Relaxed structures: LaAu4Ag

Superlattices of LaAu4Ag and LaAu4In were built with (001) interfaces. Each has n planes of Ag and then n of In, and n was varied. Each stands free: its atoms and lattice relaxed, so the two kinds of layer share one in-plane lattice. The two pure crystals are given unstrained, in the same structure.

La2Au8InAg (P-4m2), 1 + 1 superlattice, relaxed in PBEsol:
{"group": "P-4m2", "cell": {"a": 5.53, "c": 7.926}, "sites": [["Ag", "1c", 0.5, 0.5, 0.5], ["Au", "4j", 0, 0.2528, 0.6237], ["Au", "4k", 0.2501, 0.5, 0.873], ["In", "1a", 0, 0, 0], ["La", "2g", 0, 0.5, 0.2569]]}

La2Au8InAg (P-4m2), 1 + 1 superlattice, relaxed in HSE06:
{"group": "P-4m2", "cell": {"a": 5.592, "c": 8.031}, "sites": [["Ag", "1c", 0.5, 0.5, 0.5], ["Au", "4j", 0, 0.2527, 0.6242], ["Au", "4k", 0.2497, 0.5, 0.8732], ["In", "1a", 0, 0, 0], ["La", "2g", 0, 0.5, 0.2572]]}

La2Au8InAg (P-4m2), 2 + 2 superlattice, relaxed in r2SCAN:
{"group": "P-4m2", "cell": {"a": 5.604, "c": 15.967}, "sites": [["Ag", "2g", 0, 0.5, 0.6252], ["Au", "4j", 0, 0.2484, 0.439], ["Au", "4j", 0, 0.2492, 0.9367], ["Au", "4k", 0.2503, 0.5, 0.8092], ["Au", "4k", 0.2537, 0.5, 0.3156], ["In", "2g", 0, 0.5, 0.1263], ["La", "1b", 0.5, 0.5, 0], ["La", "1c", 0.5, 0.5, 0.5], ["La", "2e", 0, 0, 0.2545]]}

La2Au8InAg (P-4m2), 2 + 2 superlattice, relaxed in PBEsol:
{"group": "P-4m2", "cell": {"a": 5.544, "c": 15.787}, "sites": [["Ag", "2g", 0, 0.5, 0.6253], ["Au", "4j", 0, 0.2489, 0.439], ["Au", "4j", 0, 0.2493, 0.9368], ["Au", "4k", 0.2501, 0.5, 0.8093], ["Au", "4k", 0.2532, 0.5, 0.3154], ["In", "2g", 0, 0.5, 0.1269], ["La", "1b", 0.5, 0.5, 0], ["La", "1c", 0.5, 0.5, 0.5], ["La", "2e", 0, 0, 0.2552]]}

La2Au8InAg (P-4m2), 2 + 2 superlattice, relaxed in HSE06:
{"group": "P-4m2", "cell": {"a": 5.611, "c": 15.963}, "sites": [["Ag", "2g", 0, 0.5, 0.6258], ["Au", "4j", 0, 0.2486, 0.4388], ["Au", "4j", 0, 0.2491, 0.9368], ["Au", "4k", 0.2508, 0.5, 0.8097], ["Au", "4k", 0.2535, 0.5, 0.3152], ["In", "2g", 0, 0.5, 0.1263], ["La", "1b", 0.5, 0.5, 0], ["La", "1c", 0.5, 0.5, 0.5], ["La", "2e", 0, 0, 0.2547]]}

LaAu4In (F-43m), unstable to distortion according to a learned potential, relaxed in PBEsol:
{"group": "F-43m", "cell": {"a": 7.906}, "sites": [["Au", "16e", 0.1246, 0.1246, 0.6246], ["In", "4c", 0.25, 0.25, 0.25], ["La", "4a", 0, 0, 0]]}

LaAu4In (F-43m), unstable to distortion according to a learned potential, relaxed in HSE06:
{"group": "F-43m", "cell": {"a": 7.986}, "sites": [["Au", "16e", 0.1246, 0.1246, 0.6246], ["In", "4c", 0.25, 0.25, 0.25], ["La", "4a", 0, 0, 0]]}
